Relaxed structures: SrMnSn2

In SrMnSn2, every Sn atom was replaced by Si, In or Pb. Each began in the structure of SrMnSn2, and the atoms and the lattice relaxed within its symmetry.

SrMnSn2 (I4/mmm), spin-polarized, not the ground state, relaxed in r2SCAN (VASP):
{"group": "I4/mmm", "cell": {"a": 4.462, "c": 23.323}, "sites": [["Mn", "4d", 0, 0.5, 0.25], ["Sn", "4c", 0, 0.5, 0], ["Sn", "4e", 0, 0, 0.3186], ["Sr", "4e", 0, 0, 0.1199]]}

SrMnSn2 (I4/mmm), spin-polarized, not the ground state, relaxed in LDA (SIESTA) (doubtful):
{"group": "I4/mmm", "cell": {"a": 4.239, "c": 22.424}, "sites": [["Mn", "4d", 0, 0.5, 0.25], ["Sn", "4c", 0, 0.5, 0], ["Sn", "4e", 0, 0, 0.3157], ["Sr", "4e", 0, 0, 0.1227]]}

SrMnSi2 (I4/mmm), spin-polarized, unstable to distortion according to a learned potential, relaxed in LDA (SIESTA):
{"group": "I4/mmm", "cell": {"a": 3.755, "c": 22.509}, "sites": [["Mn", "4d", 0, 0.5, 0.25], ["Si", "4c", 0, 0.5, 0], ["Si", "4e", 0, 0, 0.3089], ["Sr", "4e", 0, 0, 0.1175]]}

SrMnIn2 (I4/mmm), spin-polarized, not the ground state, unstable to distortion according to a learned potential, relaxed in LDA (SIESTA):
{"group": "I4/mmm", "cell": {"a": 4.604, "c": 18.542}, "sites": [["In", "4c", 0, 0.5, 0], ["In", "4e", 0, 0, 0.3278], ["Mn", "4d", 0, 0.5, 0.25], ["Sr", "4e", 0, 0, 0.1289]]}

SrMnPb2 (I4/mmm), spin-polarized, not the ground state, unstable to distortion according to a learned potential, relaxed in r2SCAN (VASP):
{"group": "I4/mmm", "cell": {"a": 4.608, "c": 22.987}, "sites": [["Mn", "4d", 0, 0.5, 0.25], ["Pb", "4c", 0, 0.5, 0], ["Pb", "4e", 0, 0, 0.3216], ["Sr", "4e", 0, 0, 0.1229]]}

SrMnPb2 (I4/mmm), spin-polarized, not the ground state, unstable to distortion according to a learned potential, relaxed in LDA (SIESTA):
{"group": "I4/mmm", "cell": {"a": 4.472, "c": 21.649}, "sites": [["Mn", "4d", 0, 0.5, 0.25], ["Pb", "4c", 0, 0.5, 0], ["Pb", "4e", 0, 0, 0.3196], ["Sr", "4e", 0, 0, 0.1264]]}

SrMnPb2 (I4/mmm), held on the lattice of SrMnSn2, spin-polarized, relaxed in PBE (VASP):
{"group": "I4/mmm", "cell": {"a": 4.454, "c": 22.95}, "sites": [["Mn", "4d", 0, 0.5, 0.25], ["Pb", "4c", 0, 0.5, 0], ["Pb", "4e", 0, 0, 0.3217], ["Sr", "4e", 0, 0, 0.1235]]}

SrMnPb2 (I4/mmm), held on the lattice of SrMnSn2, spin-polarized, relaxed in LDA (SIESTA):
{"group": "I4/mmm", "cell": {"a": 4.238, "c": 22.432}, "sites": [["Mn", "4d", 0, 0.5, 0.25], ["Pb", "4c", 0, 0.5, 0], ["Pb", "4e", 0, 0, 0.3207], ["Sr", "4e", 0, 0, 0.1227]]}
